Crystal record: Cu2CaSiSSe3 (Cm)

This crystal was derived from Cu2CdSiSSe3 (Cm) by replacing Cd by Ca.

VASP relaxed the cell in r2SCAN, with PBE PAW potentials (Si, S, Ca_sv, Cu, Se), a 500 eV cutoff, Gaussian smearing of 0.02 eV. That geometry also served for the hybrid HSE06 (VASP). A copy was also relaxed with PBEsol (VASP).

Computing times, on virtual CPUs of a shared AMD EPYC server
Method | k-points | One run
r2SCAN (VASP) | 5×5×5 | 7.5 min on 2 CPUs
PBEsol (VASP) | 5×5×5 | 2.2 min on 1 CPU
TPSS (VASP) | 5×5×5 | 13 min on 2 CPUs
TASK (VASP) | 5×5×5 | 6.9 min on 2 CPUs
PBE0 (VASP) | 3×3×3 | 2.6 min on 12 CPUs
HSE06 (VASP) | 3×3×3 | 2.9 min on 12 CPUs
One run is the wall time to compute the 8-atom cell from scratch, at fixed geometry with those k-points, plus any analysis of its bands, orbitals and charges, which differs between methods.

The cell's proportions changed by 24% as it relaxed. The formation energy's elemental references include the S8 molecule.

Band gap (eV): r2SCAN gives 1.60, HSE06 gives 2.38, PBEsol gives 1.16
Formation energy (eV/atom): r2SCAN gives −0.857, PBEsol gives −0.728
Volume per atom (Å³): r2SCAN gives 22.04, PBEsol gives 21.57
Bulk modulus (GPa): r2SCAN gives 59, PBEsol gives 60

In r2SCAN the gap is indirect; the valence edge is mainly Cu d and Se p. PBE0 typically makes a semiconductor's gap 0.5 eV too wide. The hybrid PBE0 in the program VASP disagrees on the band gap, giving 3.08 eV.

At 0 K, PBEsol finds no imaginary vibration at the zone centre, though the machine-learned potential PET-OMat-S finds a vibration that is very soft or unstable.

data_Cu2CaSiSSe3
_symmetry_space_group_name_H-M 'Cm'
_symmetry_Int_Tables_number 8
_cell_length_a 8.853
_cell_length_b 8.352
_cell_length_c 6.453
_cell_angle_alpha 90
_cell_angle_beta 132.33
_cell_angle_gamma 90
loop_
_atom_site_label
_atom_site_fract_x
_atom_site_fract_y
_atom_site_fract_z
Si1 0.0068 0 0.4962
S1 0.0696 0 0.2305
Cu1 0.0031 0.2387 0.0092
Se1 0.6617 0 0.2196
Se2 0.1407 0.2204 0.7757
Ca1 0.4427 0 0.394